Relaxed structures: Mn3O4

A uniaxial stress strained Mn3O4 along [001]. Positive strain is tensile. The atoms and the rest of the lattice relaxed, so that the only stress is the imposed one.

Mn3O4 (I41/amd), -0.75% uniaxial strain along [001], spin-polarized, not the ground state, relaxed in PBE (VASP):
{"group": "I4_1/amd", "origin": 2, "cell": {"a": 5.838, "c": 9.542}, "sites": [["Mn", "4a", 0, 0.25, 0.875], ["Mn", "8d", 0, 0, 0.5], ["O", "16h", 0, 0.0274, 0.2542]]}

Mn3O4 (I41/amd), -1.5% uniaxial strain along [001], spin-polarized, not the ground state, relaxed in PBE (VASP):
{"group": "I4_1/amd", "origin": 2, "cell": {"a": 5.85, "c": 9.47}, "sites": [["Mn", "4a", 0, 0.25, 0.875], ["Mn", "8d", 0, 0, 0.5], ["O", "16h", 0, 0.028, 0.2538]]}

Mn3O4 (I41/amd), -2.25% uniaxial strain along [001], spin-polarized, not the ground state, relaxed in PBE (VASP):
{"group": "I4_1/amd", "origin": 2, "cell": {"a": 5.863, "c": 9.398}, "sites": [["Mn", "4a", 0, 0.25, 0.875], ["Mn", "8d", 0, 0, 0.5], ["O", "16h", 0, 0.0285, 0.2534]]}

Mn3O4 (I41/amd), -2.25% uniaxial strain along [001], other dimensions held, spin-polarized, not the ground state, relaxed in PBE (VASP):
{"group": "I4_1/amd", "origin": 2, "cell": {"a": 5.826, "c": 9.398}, "sites": [["Mn", "4a", 0, 0.25, 0.875], ["Mn", "8d", 0, 0, 0.5], ["O", "16h", 0, 0.027, 0.2546]]}
